Trigonal LuAlP2 from first principles

LuAlP2 was built from ScAlP2 (P3m1; itself made from AlN by substitution) by replacing Sc by Lu.

PBEsol: plane-wave DFT (VASP), gave the structure
PET-OMAD-S: machine-learned potential, relaxed for itself
r2SCAN: meta-GGA DFT (GPAW), at the PBEsol geometry

Computing times, on virtual CPUs of a shared server
Method | k-points | One run
PBEsol (VASP) | 8×8×5 | not given
r2SCAN (GPAW) | 8×8×5 | 3.9 min on 6 CPUs
PET-OMAD-S | n/a | under 1 s on 1 CPU
One run is the wall time to compute the 4-atom cell from scratch, at fixed geometry with those k-points, plus any analysis of its bands, orbitals and charges, which differs between methods.

The formation energy's elemental references include orthorhombic P. In PBEsol, the conduction edge lies off the points of symmetry and was only roughly located, which at times puts the electron mass 10% or more off. In PBEsol, the valence edge lies off the points of symmetry and was only roughly located, which at times puts the hole mass 10% or more off.

data_LuAlP2
_symmetry_space_group_name_H-M 'P3m1'
_symmetry_Int_Tables_number 156
_cell_length_a 4.073
_cell_length_b 4.073
_cell_length_c 6.779
_cell_angle_alpha 90
_cell_angle_beta 90
_cell_angle_gamma 120
loop_
_atom_site_label
_atom_site_fract_x
_atom_site_fract_y
_atom_site_fract_z
Al1 0 0 0.004
P1 0.3333 0.6667 0.9006
P2 0 0 0.3516
Lu1 0.3333 0.6667 0.5037

Lu has 4 P at 2.57 to 2.69 Å; Al has 4 P at 2.36 to 2.45 Å.

At 0 K, PBEsol finds no imaginary vibration at the zone centre.

Property | Method and value
Band gap (eV) | PBEsol gives 1.51, r2SCAN gives 1.92
Formation energy (eV/atom) | PBEsol gives −0.681, PET-OMAD-S gives −0.656
Volume per atom (Å³) | PBEsol gives 24.34, PET-OMAD-S gives 24.15
Mean static permittivity | PBEsol gives 11.5
Bulk modulus (GPa) | PBEsol gives 68, PET-OMAD-S gives 67
Harmonic-mean electron mass (m_e) | PBEsol gives 0.477
Harmonic-mean hole mass (m_e) | PBEsol gives 1.48
Long-wavelength refractive index | PBEsol gives 2.89
Shear modulus (GPa) | PBEsol gives 11, PET-OMAD-S gives 16
Highest TO phonon at Γ (cm⁻¹) | PBEsol gives 400, PET-OMAD-S gives 406

In PBEsol the gap is indirect; the valence edge is mainly P p and Lu d. The hybrid HSE06 in the program VASP has no result, as it failed a test of convergence.